Relaxed structures: TaB2

In TaB2, every Ta atom was replaced by Ti, Mn or Hf. Each began in the structure of TaB2, and the atoms and the lattice relaxed within its symmetry.

TiB2 (P6/mmm), relaxed in vdW-DF-cx (VASP):
{"group": "P6/mmm", "cell": {"a": 3.029, "c": 3.203}, "sites": [["B", "2d", "1/3", "2/3", 0.5], ["Ti", "1a", 0, 0, 0]]}

MnB2 (P6/mmm), spin-polarized, not the ground state, relaxed in PBE (GPAW):
{"group": "P6/mmm", "cell": {"a": 2.988, "c": 2.945}, "sites": [["B", "2d", "1/3", "2/3", 0.5], ["Mn", "1a", 0, 0, 0]]}

MnB2 (P6/mmm), spin-polarized, not the ground state, relaxed in vdW-DF-cx (VASP):
{"group": "P6/mmm", "cell": {"a": 2.982, "c": 2.903}, "sites": [["B", "2d", "1/3", "2/3", 0.5], ["Mn", "1a", 0, 0, 0]]}

HfB2 (P6/mmm), relaxed in vdW-DF-cx (VASP):
{"group": "P6/mmm", "cell": {"a": 3.136, "c": 3.465}, "sites": [["B", "2d", "1/3", "2/3", 0.5], ["Hf", "1a", 0, 0, 0]]}

HfB2 (P6/mmm), held on the lattice of TaB2, relaxed in PBE (GPAW):
{"group": "P6/mmm", "cell": {"a": 3.1, "c": 3.327}, "sites": [["B", "2d", "1/3", "2/3", 0.5], ["Hf", "1a", 0, 0, 0]]}

HfB2 (P6/mmm), held on the lattice of TaB2, relaxed in vdW-DF-cx (VASP):
{"group": "P6/mmm", "cell": {"a": 3.097, "c": 3.303}, "sites": [["B", "2d", "1/3", "2/3", 0.5], ["Hf", "1a", 0, 0, 0]]}

HfB2 (P6/mmm), held on the lattice of TaB2, relaxed in r2SCAN (VASP):
{"group": "P6/mmm", "cell": {"a": 3.094, "c": 3.308}, "sites": [["B", "2d", "1/3", "2/3", 0.5], ["Hf", "1a", 0, 0, 0]]}
